Crystal record: Sc2TiSnN (P4/mmm)

The starting structure is a calculated one from the Alexandria database (agm001619134).

How was it computed?
We optimised the atoms and lattice with plane-wave r2SCAN in our DFT code, keeping the symmetry. For comparison we relaxed it with PBEsol (our DFT code), the machine-learned potential SevenNet-l3i5 and the hybrid HSE06 (our DFT code).

Computing times, on virtual CPUs of a shared AMD EPYC server
Method | k-points | One run
r2SCAN (our DFT code) | 9×9×9 | 26 s on 1 CPU
r2SCAN (VASP) | 9×9×9 | not given
PBEsol (our DFT code) | 9×9×9 | 23 s on 1 CPU
SCAN+rVV10 (VASP) | 9×9×9 | not given
r2SCAN+rVV10 (our DFT code) | 9×9×9 | 26 s on 1 CPU
HSE06 (our DFT code) | 9×9×9 | 79 s on 6 CPUs
SevenNet-l3i5 | n/a | under 1 s on 1 CPU
PBEsol+DMFT (w2dynamics) | 8×8×8 | not given
One run is the wall time to compute the 5-atom cell from scratch, at fixed geometry with those k-points, plus any analysis of its bands, orbitals and charges, which differs between methods. DMFT's k-points and times are for primitive cells, which can have fewer atoms, and one run covers its bands and all the iterations of its loop.

HSE06 tends to make a metal's bands too wide and its moments too large, so a GGA is often nearer to measurement. The density of states is a broadened average over interpolated bands, and can be 20% or more from the value at the Fermi level itself.

Where are the atoms?
The crystal is tetragonal (P4/mmm). Its primitive cell in JSON:
{"lattice_angstrom": [[4.4972, 0.0, 0.0], [0.0, 4.4972, 0.0], [0.0, 0.0, 4.1133]], "species": ["N", "Sc", "Sc", "Ti", "Sn"], "fractional": [[0.0, 0.0, 0.5], [0.0, 0.5, 0.5], [0.5, 0.0, 0.5], [0.0, 0.0, 0.0], [0.5, 0.5, 0.0]]}

What is known of its stability?
At 0 K, PBEsol finds no imaginary vibration at the zone centre.

What does the calculation predict?
Property | r2SCAN | PBEsol | SevenNet-l3i5 | HSE06
Formation energy (eV/atom) | −1.182 | −1.189 | −1.190 | −1.110
Bulk modulus (GPa) | n/a | 130 | 106 | 128
Density of states within 0.4 eV of E_F (states/eV per atom) | 0.79 | 0.79 | n/a | 0.64
Shear modulus (GPa) | n/a | 75 | 63 | 72